Relaxed structures: SrTe3

Films of SrTe3 with (100) faces were cut to different thicknesses. Each has the bulk's composition, and bare surfaces. The in-plane lattice was held at the bulk's, and all atoms relaxed.

The (100) surface of SrTe3 (P-421m), 3.9 Å film, relaxed in PBEsol (our DFT code):
4
Lattice="7.7633 0 0 0 4.1442 0 0 0 16.1529" pbc="T T F"
Te 1.738 1.979 6.702
Te 0 4.051 8.076
Sr 3.882 4.051 8.076
Te 6.025 1.979 9.451

The (100) surface of SrTe3 (P-421m), 3.9 Å film, relaxed in r2SCAN (VASP):
4
Lattice="7.9251 0 0 0 4.2907 0 0 0 16.1529" pbc="T T F"
Te 1.78 2.049 6.772
Te 0 4.195 8.076
Sr 3.963 4.195 8.076
Te 6.145 2.049 9.381

The (100) surface of SrTe3 (P-421m), 3.9 Å film, relaxed in PBEsol+D3(BJ) (SIESTA):
4
Lattice="7.657 0 0 0 4.0874 0 0 0 16.1529" pbc="T T F"
Te 1.732 1.952 6.596
Te 0 3.996 8.076
Sr 3.829 3.996 8.076
Te 5.925 1.952 9.557

The (100) surface of SrTe3 (P-421m), 7.8 Å film, relaxed in PBEsol (our DFT code):
8
Lattice="7.7633 0 0 0 4.1442 0 0 0 20.0348" pbc="T T F"
Te 1.957 2.072 6.577
Te 0.191 0 7.685
Sr 3.447 0 8.826
Te 6.05 2.072 9.004
Te 2.169 2.072 11.031
Sr 7.328 0 11.209
Te 4.072 0 12.35
Te 5.839 2.072 13.458

The (100) surface of SrTe3 (P-421m), 7.8 Å film, relaxed in r2SCAN (VASP):
8
Lattice="7.9251 0 0 0 4.2907 0 0 0 20.0348" pbc="T T F"
Te 1.982 2.145 6.585
Te 0.213 0 7.629
Sr 3.514 0 8.876
Te 6.179 2.145 8.926
Te 2.216 2.145 11.109
Sr 7.477 0 11.159
Te 4.175 0 12.406
Te 5.944 2.145 13.449

The (100) surface of SrTe3 (P-421m), 7.8 Å film, relaxed in PBEsol+D3(BJ) (SIESTA):
8
Lattice="7.657 0 0 0 4.0874 0 0 0 20.0348" pbc="T T F"
Te 1.952 2.044 6.496
Te 0.168 0 7.692
Sr 3.41 0 8.734
Te 5.955 2.044 9.116
Te 2.127 2.044 10.919
Sr 7.238 0 11.301
Te 3.996 0 12.343
Te 5.781 2.044 13.539

The (100) surface of SrTe3 (P-421m), 11.6 Å film, relaxed in PBEsol (our DFT code):
12
Lattice="7.7633 0 0 0 4.1442 0 0 0 23.9167" pbc="T T F"
Te 2.066 2.042 6.459
Te 0.416 4.113 7.809
Sr 3.838 4.114 8.504
Te 6.424 2.043 9.322
Te 2.23 2.041 10.541
Sr 0 4.112 11.958
Te 3.882 4.109 11.958
Te 5.533 2.041 13.376
Te 1.339 2.043 14.595
Sr 3.925 4.114 15.413
Te 7.347 4.113 16.108
Te 5.698 2.042 17.457

The (100) surface of SrTe3 (P-421m), 11.6 Å film, relaxed in r2SCAN (VASP):
12
Lattice="7.9251 0 0 0 4.2907 0 0 0 23.9167" pbc="T T F"
Te 2.158 2.099 6.368
Te 0.43 3.881 7.696
Sr 3.877 4.269 8.456
Te 6.531 2.194 9.254
Te 2.244 2.146 10.51
Sr 0 0.023 11.958
Te 3.963 0.451 11.958
Te 5.681 2.146 13.406
Te 1.394 2.194 14.663
Sr 4.048 4.269 15.461
Te 7.495 3.881 16.22
Te 5.767 2.099 17.549

The (100) surface of SrTe3 (P-421m), 11.6 Å film, relaxed in PBEsol+D3(BJ) (SIESTA):
12
Lattice="7.657 0 0 0 4.0874 0 0 0 23.9167" pbc="T T F"
Te 2.009 2.012 6.42
Te 0.334 4.055 7.84
Sr 3.775 4.057 8.46
Te 6.255 2.013 9.44
Te 2.17 2.014 10.489
Sr 0 4.058 11.958
Te 3.829 4.059 11.958
Te 5.487 2.014 13.427
Te 1.402 2.013 14.477
Sr 3.882 4.057 15.456
Te 7.324 4.055 16.076
Te 5.648 2.012 17.496

The (100) surface of SrTe3 (P-421m), 15.5 Å film, relaxed in PBEsol (our DFT code):
16
Lattice="7.7633 0 0 0 4.1442 0 0 0 27.7986" pbc="T T F"
Te 1.93 2.318 6.209
Te 0.208 0.237 7.399
Sr 3.505 0.248 8.402
Te 6.106 2.324 8.778
Te 2.178 2.323 10.558
Sr 7.381 0.265 11.014
Te 4.02 0.299 11.953
Te 5.726 2.342 13.186
Te 1.844 1.802 14.612
Te 0.138 3.845 15.845
Sr 3.499 3.879 16.784
Te 6.059 1.821 17.241
Te 2.224 1.82 19.021
Sr 7.386 3.896 19.396
Te 4.09 3.907 20.4
Te 5.812 1.826 21.589

The (100) surface of SrTe3 (P-421m), 15.5 Å film, relaxed in r2SCAN (VASP):
16
Lattice="7.9251 0 0 0 4.2907 0 0 0 27.7986" pbc="T T F"
Te 1.975 2.378 5.994
Te 0.218 0.114 7.086
Sr 3.536 0.236 8.255
Te 6.208 2.418 8.424
Te 2.222 2.375 10.468
Sr 7.496 0.274 10.679
Te 4.145 0.44 11.815
Te 5.9 2.429 12.935
Te 1.937 1.862 14.863
Te 0.183 3.851 15.983
Sr 3.534 4.016 17.12
Te 6.185 1.916 17.331
Te 2.245 1.873 19.374
Sr 7.498 4.054 19.544
Te 4.181 4.177 20.712
Te 5.938 1.913 21.804
